Relaxed structures: Pb4S3Se

Hydrostatic pressure was applied to Pb4S3Se. The atoms and the lattice relaxed at each pressure.

Pb4S3Se (R-3m), at 1.5 GPa, relaxed in PBE (VASP):
{"group": "R-3m", "cell": {"a": 4.245, "c": 41.599}, "sites": [["Pb", "6c", 0, 0, 0.1258], ["Pb", "6c", 0, 0, 0.3774], ["S", "3b", 0, 0, 0.5], ["S", "6c", 0, 0, 0.2485], ["Se", "3a", 0, 0, 0]]}

Pb4S3Se (R-3m), at 3 GPa, relaxed in PBE (VASP):
{"group": "R-3m", "cell": {"a": 4.211, "c": 41.253}, "sites": [["Pb", "6c", 0, 0, 0.1258], ["Pb", "6c", 0, 0, 0.3774], ["S", "3b", 0, 0, 0.5], ["S", "6c", 0, 0, 0.2485], ["Se", "3a", 0, 0, 0]]}

Pb4S3Se (R-3m), at 6 GPa, relaxed in PBE (VASP):
{"group": "R-3m", "cell": {"a": 4.151, "c": 40.645}, "sites": [["Pb", "6c", 0, 0, 0.1258], ["Pb", "6c", 0, 0, 0.3775], ["S", "3b", 0, 0, 0.5], ["S", "6c", 0, 0, 0.2484], ["Se", "3a", 0, 0, 0]]}
